Relaxed structures: Sn4PtSe10

One point defect at a time was put into Sn4PtSe10: Se vacancy (site 4 of 5); Sn vacancy (site 1 of 2); Sn vacancy (site 2 of 2). The perfect cell has 45 atoms. Its lattice was held, and the atoms relaxed.

Sn4PtSe10 (P-3m1), relaxed in r2SCAN+rVV10:
{"group": "P-3m1", "cell": {"a": 3.803, "c": 30.227}, "sites": [["Pt", "1b", 0, 0, 0.5], ["Se", "2d", "1/3", "2/3", 0.1561], ["Se", "2d", "1/3", "2/3", 0.3634], ["Se", "2d", "1/3", "2/3", 0.5416], ["Se", "2d", "1/3", "2/3", 0.7415], ["Se", "2d", "1/3", "2/3", 0.9487], ["Sn", "2c", 0, 0, 0.1037], ["Sn", "2c", 0, 0, 0.3109]]}

Sn4PtSe10 (P-3m1), relaxed in rVV10:
{"group": "P-3m1", "cell": {"a": 3.917, "c": 29.075}, "sites": [["Pt", "1b", 0, 0, 0.5], ["Se", "2d", "1/3", "2/3", 0.0487], ["Se", "2d", "1/3", "2/3", 0.2569], ["Se", "2d", "1/3", "2/3", 0.4564], ["Se", "2d", "1/3", "2/3", 0.6316], ["Se", "2d", "1/3", "2/3", 0.84], ["Sn", "2c", 0, 0, 0.1043], ["Sn", "2c", 0, 0, 0.3124]]}

A neutral Se vacancy (site 4 of 5) in Sn4PtSe10 (P-3m1), 45-atom cell, relaxed in r2SCAN+rVV10:
{"group": "P31m", "cell": {"a": 6.587, "c": 30.227}, "sites": [["Pt", "3c", 0, 0.3322, 0.5008], ["Se", "1a", 0, 0, 0.0528], ["Se", "1a", 0, 0, 0.2621], ["Se", "1a", 0, 0, 0.6322], ["Se", "1a", 0, 0, 0.8427], ["Se", "2b", "1/3", "2/3", 0.0527], ["Se", "2b", "1/3", "2/3", 0.2624], ["Se", "2b", "1/3", "2/3", 0.4591], ["Se", "2b", "1/3", "2/3", 0.6329], ["Se", "2b", "1/3", "2/3", 0.8426], ["Se", "3c", 0, 0.6666, 0.1576], ["Se", "3c", 0, 0.6666, 0.9476], ["Se", "3c", 0, 0.6676, 0.7378], ["Se", "3c", 0, 0.6683, 0.3673], ["Se", "3c", 0, 0.6768, 0.5398], ["Sn", "3c", 0, 0.333, 0.3147], ["Sn", "3c", 0, 0.3333, 0.8952], ["Sn", "3c", 0, 0.3334, 0.1052], ["Sn", "3c", 0, 0.3342, 0.6855]]}

A neutral Se vacancy (site 4 of 5) in Sn4PtSe10 (P-3m1), 45-atom cell, relaxed in rVV10:
{"group": "P31m", "cell": {"a": 6.785, "c": 29.075}, "sites": [["Pt", "3c", 0, 0.6678, 0.4994], ["Se", "1a", 0, 0, 0.1608], ["Se", "1a", 0, 0, 0.3729], ["Se", "1a", 0, 0, 0.7404], ["Se", "1a", 0, 0, 0.9504], ["Se", "2b", "1/3", "2/3", 0.1611], ["Se", "2b", "1/3", "2/3", 0.3705], ["Se", "2b", "1/3", "2/3", 0.5428], ["Se", "2b", "1/3", "2/3", 0.7402], ["Se", "2b", "1/3", "2/3", 0.9504], ["Se", "3c", 0, 0.3205, 0.4588], ["Se", "3c", 0, 0.3306, 0.6287], ["Se", "3c", 0, 0.3316, 0.2593], ["Se", "3c", 0, 0.3334, 0.839], ["Se", "3c", 0, 0.3336, 0.0495], ["Sn", "3c", 0, 0.6645, 0.3147], ["Sn", "3c", 0, 0.6663, 0.6849], ["Sn", "3c", 0, 0.6667, 0.8947], ["Sn", "3c", 0, 0.6668, 0.1051]]}

A neutral Sn vacancy (site 1 of 2) in Sn4PtSe10 (P-3m1), 45-atom cell, relaxed in r2SCAN+rVV10 (doubtful: the cell's symmetry or starting geometry may have kept it from a lower structure):
{"group": "P31m", "cell": {"a": 6.587, "c": 30.227}, "sites": [["Pt", "1a", 0, 0, 0.5171], ["Pt", "2b", "1/3", "2/3", 0.5169], ["Se", "3c", 0, 0.3333, 0.147], ["Se", "3c", 0, 0.3333, 0.3684], ["Se", "3c", 0, 0.334, 0.5587], ["Se", "3c", 0, 0.338, 0.9281], ["Se", "3c", 0, 0.3606, 0.7546], ["Se", "3c", 0, 0.6229, 0.8147], ["Se", "3c", 0, 0.6666, 0.0417], ["Se", "3c", 0, 0.6667, 0.2632], ["Se", "3c", 0, 0.667, 0.475], ["Se", "3c", 0, 0.6991, 0.6544], ["Sn", "1a", 0, 0, 0.0944], ["Sn", "1a", 0, 0, 0.3158], ["Sn", "1a", 0, 0, 0.8791], ["Sn", "2b", "1/3", "2/3", 0.0945], ["Sn", "2b", "1/3", "2/3", 0.3158], ["Sn", "2b", "1/3", "2/3", 0.6933], ["Sn", "2b", "1/3", "2/3", 0.874]]}

A neutral Sn vacancy (site 1 of 2) in Sn4PtSe10 (P-3m1), 45-atom cell, relaxed in rVV10:
{"group": "P31m", "cell": {"a": 6.785, "c": 29.075}, "sites": [["Pt", "1a", 0, 0, 0.4882], ["Pt", "2b", "1/3", "2/3", 0.4885], ["Se", "3c", 0, 0.2993, 0.3539], ["Se", "3c", 0, 0.3328, 0.5322], ["Se", "3c", 0, 0.3331, 0.9583], ["Se", "3c", 0, 0.3332, 0.7397], ["Se", "3c", 0, 0.3756, 0.185], ["Se", "3c", 0, 0.6342, 0.2463], ["Se", "3c", 0, 0.6601, 0.0622], ["Se", "3c", 0, 0.6657, 0.4446], ["Se", "3c", 0, 0.6665, 0.6276], ["Se", "3c", 0, 0.6667, 0.8462], ["Sn", "1a", 0, 0, 0.1123], ["Sn", "1a", 0, 0, 0.6838], ["Sn", "1a", 0, 0, 0.9022], ["Sn", "2b", "1/3", "2/3", 0.1199], ["Sn", "2b", "1/3", "2/3", 0.3122], ["Sn", "2b", "1/3", "2/3", 0.6839], ["Sn", "2b", "1/3", "2/3", 0.902]]}

A neutral Sn vacancy (site 2 of 2) in Sn4PtSe10 (P-3m1), 45-atom cell, relaxed in r2SCAN+rVV10 (doubtful: the cell's symmetry or starting geometry may have kept it from a lower structure):
{"group": "P31m", "cell": {"a": 6.587, "c": 30.227}, "sites": [["Pt", "1a", 0, 0, 0.5024], ["Pt", "2b", "1/3", "2/3", 0.5025], ["Se", "3c", 0, 0.333, 0.754], ["Se", "3c", 0, 0.3333, 0.5444], ["Se", "3c", 0, 0.3333, 0.355], ["Se", "3c", 0, 0.3387, 0.1384], ["Se", "3c", 0, 0.3626, 0.9655], ["Se", "3c", 0, 0.6219, 0.0248], ["Se", "3c", 0, 0.6663, 0.6487], ["Se", "3c", 0, 0.6666, 0.4606], ["Se", "3c", 0, 0.6667, 0.2497], ["Se", "3c", 0, 0.6996, 0.8653], ["Sn", "1a", 0, 0, 0.0899], ["Sn", "1a", 0, 0, 0.3025], ["Sn", "1a", 0, 0, 0.7014], ["Sn", "2b", "1/3", "2/3", 0.0843], ["Sn", "2b", "1/3", "2/3", 0.3025], ["Sn", "2b", "1/3", "2/3", 0.7016], ["Sn", "2b", "1/3", "2/3", 0.9035]]}

A neutral Sn vacancy (site 2 of 2) in Sn4PtSe10 (P-3m1), 45-atom cell, relaxed in rVV10:
{"group": "P31m", "cell": {"a": 6.785, "c": 29.075}, "sites": [["Pt", "1a", 0, 0, 0.4971], ["Pt", "2b", "1/3", "2/3", 0.497], ["Se", "3c", 0, 0.2966, 0.1435], ["Se", "3c", 0, 0.3331, 0.749], ["Se", "3c", 0, 0.3335, 0.5409], ["Se", "3c", 0, 0.3345, 0.3589], ["Se", "3c", 0, 0.3748, 0.976], ["Se", "3c", 0, 0.6331, 0.0368], ["Se", "3c", 0, 0.6601, 0.8534], ["Se", "3c", 0, 0.6668, 0.6369], ["Se", "3c", 0, 0.6669, 0.4532], ["Se", "3c", 0, 0.6681, 0.2467], ["Sn", "1a", 0, 0, 0.3029], ["Sn", "1a", 0, 0, 0.6931], ["Sn", "1a", 0, 0, 0.9035], ["Sn", "2b", "1/3", "2/3", 0.1035], ["Sn", "2b", "1/3", "2/3", 0.3021], ["Sn", "2b", "1/3", "2/3", 0.6929], ["Sn", "2b", "1/3", "2/3", 0.9111]]}
